Computed properties of La2ZnCu3 (Pmm2)

La2ZnCu3 was derived from La2PdCu3 (Pmm2) by replacing Pd by Zn.

Method
Structure relaxed by r2SCAN in our DFT code. Relaxed separately: PBEsol (our DFT code).

Computing times, on virtual CPUs of a shared AMD EPYC server
Method | k-points | One run
r2SCAN (our DFT code) | 10×9×5 | 89 s on 1 CPU
PBEsol (our DFT code) | 10×9×5 | 64 s on 1 CPU
SCAN+rVV10 (VASP) | 10×9×5 | not given
HSE06 (our DFT code) | 8×7×4 | 1.7 min on 4 CPUs
One run is the wall time to compute the 6-atom cell from scratch, at fixed geometry with those k-points, plus any analysis of its bands, orbitals and charges, which differs between methods.

The plasma energy is the unscreened one, from the bands' slopes on the Fermi surface, which was sampled on a fine grid of its own, and not on the k-mesh. It is not the plasmon's energy, which is shifted by transitions between bands. Among metals that have been measured, Drude fits to optical data mostly come within 10% of such values for simple and noble metals. They are up to about 40% lower for transition metals and their compounds, and lower still for strongly correlated ones. The mean over directions is a root mean square. The product ρλ of resistivity and mean free path follows from the Fermi surface alone, which was sampled on a fine grid of its own, and not on the k-mesh. It assumes one mean free path λ for all electrons, and gives neither ρ nor λ by itself. The smaller it is, the less resistivity a thin film's or wire's surfaces add. As a guide to real films it is rough: among metals that have been measured, fits to resistivity against thickness match it for some, and are larger for most, at times tenfold. The mean over directions is a harmonic one.

Structure
The crystal is orthorhombic (Pmm2). Its primitive cell in extended XYZ format, in Å:
6
Lattice="3.8625 0 0 0 4.3736 0 0 0 7.529" pbc="T T T"
Cu 1.931 0 4.998
Cu 1.931 2.187 1.227
Cu 1.931 2.187 6.254
Zn 1.931 0 2.467
La 0 0 7.441
La 0 2.187 3.805

Properties
Property | Method and value
Formation energy (eV/atom) | r2SCAN gives −0.238, PBEsol gives −0.203
Volume per atom (Å³) | r2SCAN gives 21.20, PBEsol gives 20.31
Drude plasma energy (mean over directions), in eV | r2SCAN gives 4.59, PBEsol gives 4.51
Resistivity times mean free path, ρλ (mean over directions), in 10⁻¹⁶ Ω m² | r2SCAN gives 13.9, PBEsol gives 13.5

It has no band gap in r2SCAN. It has none in HSE06 either.

Stability
At 0 K, the machine-learned potential PET-OMat-S finds a vibration that is very soft or unstable.